Cu5NiSn2 (Pmm2)

The starting structure is that of Cu3Sn (Pmmn), with 1/6 of the Cu replaced by Ni in one ordered arrangement.

PBE: plane-wave DFT (our DFT code), gave the structure
MACE-MPA-0: machine-learned potential, relaxed for itself

Computing times, on virtual CPUs of a shared Intel Xeon (Granite Rapids) server
Method | k-points | One run
PBE (our DFT code) | 9×7×8 | 3.7 min on 1 CPU
r2SCAN (our DFT code) | 9×7×8 | 6.2 min on 2 CPUs
MACE-MPA-0 | n/a | under 1 s on 1 CPU
One run is the wall time to compute the 8-atom cell from scratch, at fixed geometry with those k-points, plus any analysis of its bands, orbitals and charges, which differs between methods.

The density of states is a broadened average over interpolated bands, and can be 20% or more from the value at the Fermi level itself. The properties listed below are for a state with no moment on Ni.

The crystal is orthorhombic (Pmm2). Its primitive cell in POSCAR format:
Cu5NiSn2
1.0
4.3381 0 0
0 5.412 0
0 0 4.8618
Ni Cu Sn
1 5 2
Direct
0.5 0 0.3223
0 0.7551 0.1481
0.5 0.7542 0.8481
0 0.2449 0.1481
0.5 0.2458 0.8481
0 0.5 0.6987
0.5 0.5 0.3429
0 0 0.6435

Method | Formation energy (eV/atom) | Volume per atom (Å³) | Bulk modulus (GPa) | Density of states at E_F (states/eV per atom)
PBE | −0.016 | 14.27 | n/a | 0.35
MACE-MPA-0 | −0.027 | 14.11 | 117 | n/a

It has no band gap in PBE. Local-orbital BLYP in the program SIESTA disagrees on the volume per atom, giving 15.38 Å³.

At 0 K, MACE-MPA-0 finds no imaginary vibration in a supercell of 64 atoms.